Relaxed structures: Hf2Al

Films of Hf2Al with (100) faces were cut to different thicknesses. Each has the bulk's composition, and bare surfaces. The in-plane lattice was held at the bulk's, and all atoms relaxed.

The (100) surface of Hf2Al (I4/mcm), 6.8 Å film, relaxed in r2SCAN:
12
Lattice="6.8045 0 0 0 5.2419 0 0 0 18.4229" pbc="T T F"
Hf 0.988 0 6.911
Hf 5.816 2.621 6.911
Al 3.402 1.31 7.283
Al 3.402 3.931 7.283
Hf 5.689 0 8.736
Hf 1.115 2.621 8.736
Hf 2.287 0 9.687
Hf 4.517 2.621 9.687
Al 0 1.31 11.14
Al 0 3.931 11.14
Hf 4.391 0 11.512
Hf 2.414 2.621 11.512

The (100) surface of Hf2Al (I4/mcm), 6.8 Å film, relaxed in PBEsol:
12
Lattice="6.7586 0 0 0 5.1949 0 0 0 18.4229" pbc="T T F"
Hf 0.958 0 6.955
Hf 5.8 2.597 6.955
Al 3.379 1.299 7.272
Al 3.379 3.896 7.272
Hf 5.632 0 8.758
Hf 1.127 2.597 8.758
Hf 2.253 0 9.665
Hf 4.506 2.597 9.665
Al 0 1.299 11.151
Al 0 3.896 11.151
Hf 4.338 0 11.467
Hf 2.421 2.597 11.467

The (100) surface of Hf2Al (I4/mcm), 10.1 Å film, relaxed in r2SCAN:
18
Lattice="6.8045 0 0 0 5.2419 0 0 0 21.8021" pbc="T T F"
Hf 1.028 0 6.794
Hf 5.777 2.621 6.794
Al 3.402 1.31 7.416
Al 3.402 3.931 7.416
Hf 5.751 0 8.614
Hf 1.054 2.621 8.614
Hf 2.323 0 9.817
Hf 4.481 2.621 9.817
Al 0 1.31 10.901
Al 0 3.931 10.901
Hf 4.481 0 11.985
Hf 2.323 2.621 11.985
Hf 1.054 0 13.188
Hf 5.751 2.621 13.188
Al 3.402 1.31 14.386
Al 3.402 3.931 14.386
Hf 5.777 0 15.008
Hf 1.028 2.621 15.008

The (100) surface of Hf2Al (I4/mcm), 10.1 Å film, relaxed in PBEsol:
18
Lattice="6.7586 0 0 0 5.1949 0 0 0 21.8021" pbc="T T F"
Hf 0.994 0 6.846
Hf 5.764 2.597 6.846
Al 3.379 1.299 7.405
Al 3.379 3.896 7.405
Hf 5.689 0 8.64
Hf 1.07 2.597 8.64
Hf 2.317 0 9.817
Hf 4.441 2.597 9.817
Al 0 1.299 10.901
Al 0 3.896 10.901
Hf 4.441 0 11.985
Hf 2.317 2.597 11.985
Hf 1.07 0 13.162
Hf 5.689 2.597 13.162
Al 3.379 1.299 14.397
Al 3.379 3.896 14.397
Hf 5.764 0 14.957
Hf 0.994 2.597 14.957

The (100) surface of Hf2Al (I4/mcm), 13.5 Å film, relaxed in r2SCAN:
24
Lattice="6.8045 0 0 0 5.2419 0 0 0 25.1814" pbc="T T F"
Hf 1.03 0 6.799
Hf 5.774 2.621 6.799
Al 3.402 1.31 7.417
Al 3.402 3.931 7.417
Hf 5.764 0 8.629
Hf 1.041 2.621 8.629
Hf 2.296 0 9.791
Hf 4.509 2.621 9.791
Al 0 1.31 10.963
Al 0 3.931 10.963
Hf 4.432 0 11.88
Hf 2.372 2.621 11.88
Hf 1.03 0 13.302
Hf 5.774 2.621 13.302
Al 3.402 1.31 14.218
Al 3.402 3.931 14.218
Hf 5.698 0 15.39
Hf 1.106 2.621 15.39
Hf 2.361 0 16.553
Hf 4.443 2.621 16.553
Al 0 1.31 17.764
Al 0 3.931 17.764
Hf 4.433 0 18.382
Hf 2.372 2.621 18.382

The (100) surface of Hf2Al (I4/mcm), 13.5 Å film, relaxed in PBEsol:
24
Lattice="6.7586 0 0 0 5.1949 0 0 0 25.1814" pbc="T T F"
Hf 0.988 0 6.883
Hf 5.77 2.597 6.883
Al 3.379 1.299 7.404
Al 3.379 3.896 7.404
Hf 5.69 0 8.676
Hf 1.068 2.597 8.676
Hf 2.291 0 9.802
Hf 4.468 2.597 9.802
Al 0 1.299 10.976
Al 0 3.896 10.976
Hf 4.399 0 11.874
Hf 2.359 2.597 11.874
Hf 1.02 0 13.308
Hf 5.738 2.597 13.308
Al 3.379 1.299 14.205
Al 3.379 3.896 14.205
Hf 5.67 0 15.379
Hf 1.089 2.597 15.379
Hf 2.311 0 16.505
Hf 4.448 2.597 16.505
Al 0 1.299 17.777
Al 0 3.896 17.777
Hf 4.368 0 18.298
Hf 2.391 2.597 18.298

The (100) surface of Hf2Al (I4/mcm), 16.9 Å film, relaxed in r2SCAN:
30
Lattice="6.8045 0 0 0 5.2419 0 0 0 28.5607" pbc="T T F"
Hf 1.031 0 6.792
Hf 5.773 2.621 6.792
Al 3.402 1.31 7.411
Al 3.402 3.931 7.411
Hf 5.763 0 8.622
Hf 1.042 2.621 8.622
Hf 2.296 0 9.788
Hf 4.509 2.621 9.788
Al 0 1.31 10.95
Al 0 3.931 10.95
Hf 4.418 0 11.889
Hf 2.386 2.621 11.889
Hf 1.053 0 13.267
Hf 5.752 2.621 13.267
Al 3.402 1.31 14.28
Al 3.402 3.931 14.28
Hf 5.752 0 15.294
Hf 1.053 2.621 15.294
Hf 2.386 0 16.672
Hf 4.418 2.621 16.672
Al 0 1.31 17.611
Al 0 3.931 17.611
Hf 4.509 0 18.773
Hf 2.296 2.621 18.773
Hf 1.042 0 19.939
Hf 5.763 2.621 19.939
Al 3.402 1.31 21.15
Al 3.402 3.931 21.15
Hf 5.773 0 21.769
Hf 1.031 2.621 21.769

The (100) surface of Hf2Al (I4/mcm), 16.9 Å film, relaxed in PBEsol:
30
Lattice="6.7586 0 0 0 5.1949 0 0 0 28.5607" pbc="T T F"
Hf 0.993 0 6.879
Hf 5.766 2.597 6.879
Al 3.379 1.299 7.414
Al 3.379 3.896 7.414
Hf 5.694 0 8.677
Hf 1.065 2.597 8.677
Hf 2.292 0 9.811
Hf 4.467 2.597 9.811
Al 0 1.299 10.972
Al 0 3.896 10.972
Hf 4.387 0 11.9
Hf 2.371 2.597 11.9
Hf 1.042 0 13.28
Hf 5.717 2.597 13.28
Al 3.379 1.299 14.28
Al 3.379 3.896 14.28
Hf 5.717 0 15.281
Hf 1.042 2.597 15.281
Hf 2.371 0 16.66
Hf 4.387 2.597 16.66
Al 0 1.299 17.589
Al 0 3.896 17.589
Hf 4.467 0 18.75
Hf 2.292 2.597 18.75
Hf 1.065 0 19.884
Hf 5.694 2.597 19.884
Al 3.379 1.299 21.147
Al 3.379 3.896 21.147
Hf 5.766 0 21.682
Hf 0.993 2.597 21.682
